Crystal record: TiTaNbC3 (P3m1)

The starting structure is that of TaC (Fm-3m), with 1/3 of the Ta replaced by Ti and 1/3 of the Ta replaced by Nb in one ordered arrangement.

How was it computed?
PBE: plane-wave DFT (VASP), gave the structure
MACE-MPA-0: machine-learned potential, relaxed for itself

Computing times, on virtual CPUs of a shared server
Method | k-points | One run
PBE (VASP) | 13×13×5 | 2.1 min on 1 CPU
MACE-MPA-0 | n/a | under 1 s on 1 CPU
One run is the wall time to compute the 6-atom cell from scratch, at fixed geometry with those k-points, plus any analysis of its bands, orbitals and charges, which differs between methods.

The density of states is a broadened average over interpolated bands, and can be 20% or more from the value at the Fermi level itself. The formation energy's elemental references include diamond-cubic C.

Where are the atoms?
data_TiTaNbC3
_symmetry_space_group_name_H-M 'P3m1'
_symmetry_Int_Tables_number 156
_cell_length_a 3.141
_cell_length_b 3.141
_cell_length_c 7.665
_cell_angle_alpha 90
_cell_angle_beta 90
_cell_angle_gamma 120
loop_
_atom_site_label
_atom_site_fract_x
_atom_site_fract_y
_atom_site_fract_z
C1 0.3333 0.6667 0.1683
C2 0 0 0.5032
C3 0.6667 0.3333 0.8278
Ti1 0.3333 0.6667 0.668
Nb1 0 0 0.9959
Ta1 0.6667 0.3333 0.3368

What does the calculation predict?
Property | PBE | MACE-MPA-0
Formation energy (eV/atom) | −0.748 | −0.726
Volume per atom (Å³) | 10.91 | 10.92
Bulk modulus (GPa) | n/a | 319
Density of states at E_F (states/eV per atom) | 0.33 | n/a

It has no band gap in PBE, and the states at the Fermi level are mainly Nb d, Ti d and Ta d.

What is known of its stability?
At 0 K, MACE-MPA-0 finds no imaginary vibration in a supercell of 24 atoms.